Relaxed structures: NbCoGe

One point defect at a time was put into NbCoGe: Ge vacancy; Nb vacancy; Co interstitial. The perfect cell has 48 atoms. Its lattice was held, and the atoms relaxed.

NbCoGe (F-43m), relaxed in r2SCAN+rVV10:
{"group": "F-43m", "cell": {"a": 5.656}, "sites": [["Co", "4c", 0.25, 0.25, 0.25], ["Ge", "4b", 0, 0, 0.5], ["Nb", "4a", 0, 0, 0]]}

A neutral Ge vacancy in NbCoGe (F-43m), 48-atom cell, spin-polarized, relaxed in r2SCAN:
{"group": "I-43m", "cell": {"a": 11.34}, "sites": [["Co", "8c", 0.1262, 0.1262, 0.8738], ["Co", "24g", 0.1246, 0.375, 0.625], ["Ge", "6b", 0, 0, 0.5], ["Ge", "24g", 0.0021, 0.2498, 0.2498], ["Nb", "8c", 0.2482, 0.2482, 0.7518], ["Nb", "12d", 0, 0.25, 0.5], ["Nb", "12e", 0, 0, 0.2494]]}

A neutral Ge vacancy in NbCoGe (F-43m), 48-atom cell, spin-polarized, relaxed in PBEsol:
{"group": "I-43m", "cell": {"a": 11.286}, "sites": [["Co", "8c", 0.1259, 0.1259, 0.8741], ["Co", "24g", 0.1246, 0.3749, 0.6251], ["Ge", "6b", 0, 0, 0.5], ["Ge", "24g", 0.002, 0.2498, 0.2498], ["Nb", "8c", 0.2482, 0.2482, 0.7518], ["Nb", "12d", 0, 0.25, 0.5], ["Nb", "12e", 0, 0, 0.2493]]}

A neutral Ge vacancy in NbCoGe (F-43m), 48-atom cell, spin-polarized, relaxed in r2SCAN+rVV10:
{"group": "I-43m", "cell": {"a": 11.312}, "sites": [["Co", "8c", 0.126, 0.126, 0.874], ["Co", "24g", 0.1246, 0.3749, 0.6251], ["Ge", "6b", 0, 0, 0.5], ["Ge", "24g", 0.0021, 0.2498, 0.2498], ["Nb", "8c", 0.2481, 0.2481, 0.7519], ["Nb", "12d", 0, 0.25, 0.5], ["Nb", "12e", 0, 0, 0.2492]]}

A neutral Nb vacancy in NbCoGe (F-43m), 48-atom cell, spin-polarized, relaxed in r2SCAN:
{"group": "I-43m", "cell": {"a": 11.34}, "sites": [["Co", "8c", 0.1202, 0.1202, 0.1202], ["Co", "24g", 0.1243, 0.3732, 0.3732], ["Ge", "8c", 0.2466, 0.2466, 0.2466], ["Ge", "12d", 0, 0.25, 0.5], ["Ge", "12e", 0, 0, 0.2508], ["Nb", "6b", 0, 0, 0.5], ["Nb", "24g", 0.0034, 0.2488, 0.7512]]}

A neutral Nb vacancy in NbCoGe (F-43m), 48-atom cell, spin-polarized, relaxed in PBEsol:
{"group": "I-43m", "cell": {"a": 11.286}, "sites": [["Co", "8c", 0.1198, 0.1198, 0.1198], ["Co", "24g", 0.1242, 0.3731, 0.3731], ["Ge", "8c", 0.2462, 0.2462, 0.2462], ["Ge", "12d", 0, 0.25, 0.5], ["Ge", "12e", 0, 0, 0.2511], ["Nb", "6b", 0, 0, 0.5], ["Nb", "24g", 0.0034, 0.2487, 0.7513]]}

A neutral Nb vacancy in NbCoGe (F-43m), 48-atom cell, spin-polarized, relaxed in r2SCAN+rVV10:
{"group": "I-43m", "cell": {"a": 11.312}, "sites": [["Co", "8c", 0.1198, 0.1198, 0.1198], ["Co", "24g", 0.1243, 0.3732, 0.3732], ["Ge", "8c", 0.2465, 0.2465, 0.2465], ["Ge", "12d", 0, 0.25, 0.5], ["Ge", "12e", 0, 0, 0.2507], ["Nb", "6b", 0, 0, 0.5], ["Nb", "24g", 0.0034, 0.2488, 0.7512]]}

A neutral Co interstitial in NbCoGe (F-43m), 48-atom cell, spin-polarized, relaxed in r2SCAN:
{"group": "I-43m", "cell": {"a": 11.34}, "sites": [["Co", "2a", 0, 0, 0], ["Co", "8c", 0.2485, 0.2485, 0.7515], ["Co", "12d", 0, 0.25, 0.5], ["Co", "12e", 0, 0, 0.2492], ["Ge", "8c", 0.1263, 0.1263, 0.8737], ["Ge", "24g", 0.1235, 0.3751, 0.6249], ["Nb", "8c", 0.1303, 0.1303, 0.1303], ["Nb", "24g", 0.1246, 0.1246, 0.6251]]}

A neutral Co interstitial in NbCoGe (F-43m), 48-atom cell, spin-polarized, relaxed in PBEsol:
{"group": "I-43m", "cell": {"a": 11.286}, "sites": [["Co", "2a", 0, 0, 0], ["Co", "8c", 0.2484, 0.2484, 0.7516], ["Co", "12d", 0, 0.25, 0.5], ["Co", "12e", 0, 0, 0.2492], ["Ge", "8c", 0.1262, 0.1262, 0.8738], ["Ge", "24g", 0.1237, 0.3751, 0.6249], ["Nb", "8c", 0.1301, 0.1301, 0.1301], ["Nb", "24g", 0.1247, 0.1247, 0.6251]]}

A neutral Co interstitial in NbCoGe (F-43m), 48-atom cell, spin-polarized, relaxed in r2SCAN+rVV10:
{"group": "I-43m", "cell": {"a": 11.312}, "sites": [["Co", "2a", 0, 0, 0], ["Co", "8c", 0.2485, 0.2485, 0.7515], ["Co", "12d", 0, 0.25, 0.5], ["Co", "12e", 0, 0, 0.2491], ["Ge", "8c", 0.1263, 0.1263, 0.8737], ["Ge", "24g", 0.1235, 0.3751, 0.6249], ["Nb", "8c", 0.1303, 0.1303, 0.1303], ["Nb", "24g", 0.1246, 0.1246, 0.6251]]}
